Relaxed structures: BaTiO3

In BaTiO3, every O atom was replaced by S or Se. Each began in the structure of BaTiO3, and the atoms and the lattice relaxed within its symmetry.

BaTiS3 (Amm2), unstable to distortion according to a learned potential, relaxed in PBEsol (VASP):
{"group": "Amm2", "cell": {"a": 4.756, "b": 6.759, "c": 6.784}, "sites": [["Ba", "2a", 0, 0, 0.007], ["S", "2a", 0, 0, 0.5162], ["S", "4e", 0.5, 0.2458, 0.7582], ["Ti", "2b", 0.5, 0, 0.4805]]}

BaTiSe3 (Amm2), unstable to distortion according to a learned potential, relaxed in PBEsol (VASP):
{"group": "Amm2", "cell": {"a": 4.957, "b": 7.08, "c": 7.197}, "sites": [["Ba", "2a", 0, 0, 0.0124], ["Se", "2a", 0, 0, 0.5354], ["Se", "4e", 0.5, 0.2435, 0.7537], ["Ti", "2b", 0.5, 0, 0.4649]]}
